Relaxed structures: AlBNP

Biaxial strain was applied to AlBNP in the (100) plane. Positive strain is tensile. Indices refer to the conventional cell of the ordered crystal (Pmc21). The atoms and the rest of the lattice relaxed, so that the only stress is the imposed one.

AlBNP (Pmc21), relaxed in r2SCAN (VASP):
{"group": "Pmc2_1", "cell": {"a": 3.223, "b": 5.713, "c": 5.02}, "sites": [["Al", "2b", 0.5, 0.221, 0.9451], ["B", "2a", 0, 0.3804, 0.5333], ["N", "2a", 0, 0.3846, 0.8629], ["P", "2b", 0.5, 0.1972, 0.4087]]}

AlBNP (Pmc21), relaxed in SCAN+rVV10 (VASP):
{"group": "Pmc2_1", "cell": {"a": 3.214, "b": 5.698, "c": 5.009}, "sites": [["Al", "2b", 0.5, 0.221, 0.9453], ["B", "2a", 0, 0.3798, 0.5333], ["N", "2a", 0, 0.3852, 0.8626], ["P", "2b", 0.5, 0.1965, 0.4089]]}

AlBNP (Pmc21), -1.5% biaxial strain in the (100) plane, relaxed in r2SCAN (VASP):
{"group": "Pmc2_1", "cell": {"a": 3.252, "b": 5.628, "c": 4.945}, "sites": [["Al", "2b", 0.5, 0.2215, 0.9413], ["B", "2a", 0, 0.3803, 0.5352], ["N", "2a", 0, 0.3834, 0.8649], ["P", "2b", 0.5, 0.1974, 0.4086]]}

AlBNP (Pmc21), -1.5% biaxial strain in the (100) plane, relaxed in PBEsol (VASP):
{"group": "Pmc2_1", "cell": {"a": 3.254, "b": 5.632, "c": 4.925}, "sites": [["Al", "2b", 0.5, 0.2219, 0.9397], ["B", "2a", 0, 0.3813, 0.5364], ["N", "2a", 0, 0.3859, 0.864], ["P", "2b", 0.5, 0.1976, 0.4099]]}

AlBNP (Pmc21), -1.5% biaxial strain in the (100) plane, relaxed in SCAN+rVV10 (VASP):
{"group": "Pmc2_1", "cell": {"a": 3.243, "b": 5.612, "c": 4.934}, "sites": [["Al", "2b", 0.5, 0.2212, 0.9411], ["B", "2a", 0, 0.38, 0.5356], ["N", "2a", 0, 0.3837, 0.865], ["P", "2b", 0.5, 0.1971, 0.4083]]}

AlBNP (Pmc21), +1.5% biaxial strain in the (100) plane, relaxed in r2SCAN (VASP):
{"group": "Pmc2_1", "cell": {"a": 3.2, "b": 5.799, "c": 5.095}, "sites": [["Al", "2b", 0.5, 0.221, 0.9486], ["B", "2a", 0, 0.3804, 0.5312], ["N", "2a", 0, 0.3854, 0.8614], ["P", "2b", 0.5, 0.1973, 0.4088]]}

AlBNP (Pmc21), +1.5% biaxial strain in the (100) plane, relaxed in PBEsol (VASP):
{"group": "Pmc2_1", "cell": {"a": 3.198, "b": 5.804, "c": 5.075}, "sites": [["Al", "2b", 0.5, 0.221, 0.9464], ["B", "2a", 0, 0.382, 0.5332], ["N", "2a", 0, 0.3883, 0.8601], ["P", "2b", 0.5, 0.1975, 0.4103]]}

AlBNP (Pmc21), +1.5% biaxial strain in the (100) plane, relaxed in SCAN+rVV10 (VASP):
{"group": "Pmc2_1", "cell": {"a": 3.19, "b": 5.783, "c": 5.084}, "sites": [["Al", "2b", 0.5, 0.2212, 0.9491], ["B", "2a", 0, 0.38, 0.5308], ["N", "2a", 0, 0.386, 0.8608], ["P", "2b", 0.5, 0.1965, 0.4093]]}

AlBNP (Pmc21), +3% biaxial strain in the (100) plane, relaxed in r2SCAN (VASP):
{"group": "Pmc2_1", "cell": {"a": 3.181, "b": 5.885, "c": 5.17}, "sites": [["Al", "2b", 0.5, 0.2217, 0.9518], ["B", "2a", 0, 0.3805, 0.529], ["N", "2a", 0, 0.3859, 0.8604], ["P", "2b", 0.5, 0.1978, 0.4088]]}

AlBNP (Pmc21), +3% biaxial strain in the (100) plane, relaxed in PBEsol (VASP):
{"group": "Pmc2_1", "cell": {"a": 3.177, "b": 5.89, "c": 5.15}, "sites": [["Al", "2b", 0.5, 0.2213, 0.9493], ["B", "2a", 0, 0.3823, 0.5314], ["N", "2a", 0, 0.3891, 0.8588], ["P", "2b", 0.5, 0.1981, 0.4104]]}

AlBNP (Pmc21), +3% biaxial strain in the (100) plane, relaxed in SCAN+rVV10 (VASP):
{"group": "Pmc2_1", "cell": {"a": 3.174, "b": 5.868, "c": 5.159}, "sites": [["Al", "2b", 0.5, 0.2216, 0.951], ["B", "2a", 0, 0.3804, 0.5293], ["N", "2a", 0, 0.3864, 0.8607], ["P", "2b", 0.5, 0.1977, 0.4091]]}

AlBNP (Pmc21), +3% biaxial strain in the (100) plane, other dimensions held, relaxed in r2SCAN (VASP):
{"group": "Pmc2_1", "cell": {"a": 3.223, "b": 5.885, "c": 5.17}, "sites": [["Al", "2b", 0.5, 0.2225, 0.9507], ["B", "2a", 0, 0.381, 0.5292], ["N", "2a", 0, 0.3854, 0.861], ["P", "2b", 0.5, 0.1985, 0.409]]}

AlBNP (Pmc21), +3% biaxial strain in the (100) plane, other dimensions held, relaxed in PBEsol (VASP):
{"group": "Pmc2_1", "cell": {"a": 3.223, "b": 5.89, "c": 5.15}, "sites": [["Al", "2b", 0.5, 0.2223, 0.9482], ["B", "2a", 0, 0.3828, 0.5316], ["N", "2a", 0, 0.3884, 0.8595], ["P", "2b", 0.5, 0.1989, 0.4107]]}

AlBNP (Pmc21), +3% biaxial strain in the (100) plane, other dimensions held, relaxed in SCAN+rVV10 (VASP):
{"group": "Pmc2_1", "cell": {"a": 3.214, "b": 5.868, "c": 5.159}, "sites": [["Al", "2b", 0.5, 0.2224, 0.95], ["B", "2a", 0, 0.3808, 0.5294], ["N", "2a", 0, 0.3859, 0.8613], ["P", "2b", 0.5, 0.1982, 0.4093]]}
